Computed properties of SnGeO3 (P21/m)

SnGeO3 was derived from MgGeO3 (P21/m) by replacing Mg by Sn.

Method
VASP relaxed the cell in HSE06+D3, with PBE PAW potentials (O, Ge_d, Sn_d), a 520 eV cutoff, Gaussian smearing of 0.02 eV, 25% exact exchange screened at 0.2 1/Å, and energies, forces and stresses corrected to twice the k-points along each axis by r2SCAN's change. That geometry also served for SCAN+rVV10 (VASP). A copy was also relaxed with r2SCAN+D3(BJ) (VASP).

Computing times, on virtual CPUs of a shared Intel Xeon server
Method | k-points | One run
HSE06+D3 (VASP) | 2×4×2 | not given
r2SCAN+D3(BJ) (VASP) | 4×8×3 | not given
SCAN+rVV10 (VASP) | 4×8×3 | not given
rSCAN (GPAW) | 4×8×3 | 8.4 min on 4 CPUs
LC-ωPBE (VASP) | 3×5×2 | not given
HSE06+BSE (VASP) | 5×10×4 | not given
One run is the wall time to compute the 10-atom cell from scratch, at fixed geometry with those k-points, plus any analysis of its bands, orbitals and charges, which differs between methods. Semilocal runs correct the energies, forces and stresses of HSE06+D3 (VASP) for a coarse k-mesh, and a single run's time leaves them out. The time of a method with +BSE in its name includes its semilocal bands and screening, but not the run whose gap it borrows.

An atom moved by 1.0 Å as the cell relaxed, so its bonds may not be those that it was built with. The cell's proportions changed by 41% as it relaxed. HSE06+D3 (VASP): In tests on layered crystals, this functional mostly had a layer's own lattice within 1%, but put the layers 2 to 3% too far apart. SCAN+rVV10 is the meta-GGA SCAN with nonlocal correlation for dispersion forces. SCAN+rVV10 typically makes a semiconductor's gap 0.8 eV too narrow. The HSE06+D3 k-mesh is coarse, which can put its gap about 0.1 eV off.

Structure
{"space_group": "P21/m (No. 11)", "abc_angstrom": [6.744, 3.099, 7.166], "angles": [90, 94.04, 90], "sites": [["O", "2e", 0.1673, 0.25, 0.0862], ["O", "2e", 0.6038, 0.25, 0.1691], ["O", "2e", 0.35, 0.75, 0.378], ["Sn", "2e", 0.1656, 0.25, 0.7979], ["Ge", "2e", 0.3657, 0.25, 0.2533]]}

Properties
Band gap (eV): HSE06+D3 gives 2.82, r2SCAN+D3(BJ) gives 1.93, SCAN+rVV10 gives 2.24
Formation energy (eV/atom): r2SCAN+D3(BJ) gives −1.576
Volume per atom (Å³): HSE06+D3 gives 14.94, r2SCAN+D3(BJ) gives 13.64
Harmonic-mean electron mass (m_e): r2SCAN+D3(BJ) gives 0.442

In HSE06+D3 the valence edge is mainly Sn s and O p. LC-ωPBE typically makes a semiconductor's gap 4.5 eV too wide. The hybrid LC-ωPBE in the program VASP disagrees on the band gap, giving 7.81 eV. The machine-learned potential MACE-MPA-0+D3(BJ) has no result, as it relaxes the crystal to another structure. Excitons were added by the Bethe-Salpeter equation (HSE06+BSE, in VASP), on r2SCAN bands moved rigidly to the gap of HSE06+D3. In tests, such excitons' binding energies lay 10 to 90% above those of published calculations. The ions are held still. In a polar crystal their screening weakens the real binding, at times severalfold if it is well under 1 eV. HSE06's gap is often 1 to 3 eV too narrow in a wide-gap crystal, and about 1 eV in a thin film, which puts the excitons too low by as much, and an index up to 15% too high. In HSE06+BSE, the lowest direct exciton's binding energy is 0.61 eV and the lowest bright exciton's energy is 2.28 eV. The binding energy counts from the smallest direct gap, and that exciton is bright.